Computed properties of BaSr2CdTe4 (Cmmm)

BaSr2CdTe4 was modelled from Ba3CaTe4 (Cmmm) by replacing 66.7% of the Ba by Sr in an ordered pattern, then replacing Ca by Cd.

The geometry is from r2SCAN (our DFT code, 500 eV cutoff) under symmetry constraints. Single-point runs followed with the hybrid HSE06 (VASP). Values from PBEsol (VASP) follow a separate relaxation.

Computing times, on virtual CPUs of a shared AMD EPYC server
Method | k-points | One run
r2SCAN (our DFT code) | 3×3×5 | 58 s on 1 CPU
PBEsol (VASP) | 3×3×5 | not given
SCAN (GPAW) | 3×3×5 | not given
MN15-L (VASP) | 3×3×5 | not given
LC-ωPBE (our DFT code) | 2×2×3 | 79 s on 1 CPU
HSE06 (VASP) | 2×2×3 | not given
One run is the wall time to compute the 8-atom cell from scratch, at fixed geometry with those k-points, plus any analysis of its bands, orbitals and charges, which differs between methods.

Spin-orbit coupling is left out of the properties listed below, though the crystal holds Te.

Property | Method and value
Band gap (eV) | r2SCAN gives 1.49, HSE06 gives 1.78, PBEsol gives 0.99
Formation energy (eV/atom) | r2SCAN gives −1.599, PBEsol gives −1.322
Volume per atom (Å³) | r2SCAN gives 36.68, PBEsol gives 35.18
Bulk modulus (GPa) | PBEsol gives 38

In r2SCAN the gap is direct; the valence edge is mainly Te p; the conduction edge is mainly Cd s and Ba s. LC-ωPBE typically makes a semiconductor's gap 4.5 eV too wide. The hybrid LC-ωPBE in our DFT code disagrees on the band gap, giving 6.24 eV. BLYP in the program Quantum ESPRESSO disagrees on the volume per atom, giving 39.59 Å³. PBEsol+D4 in our DFT code has no result, as its dispersion term jumps near this geometry.

At 0 K, r2SCAN finds no imaginary vibration at the zone centre, though BLYP in the program Quantum ESPRESSO finds it unstable, with imaginary vibration at the zone centre (down to 25i cm⁻¹).

The crystal is orthorhombic (Cmmm). Its primitive cell in POSCAR format:
BaSr2CdTe4
1.0
-8.1626 0.0357 0
2.7538 -7.6841 0
0 0 4.686
Cd Te Ba Sr
1 4 1 2
Direct
0.5 0.5 0
0.2779 0.2779 0.5
0.7221 0.7221 0.5
0.7399 0.2601 0
0.2601 0.7399 0
0 0 0
0 0.5 0.5
0.5 0 0.5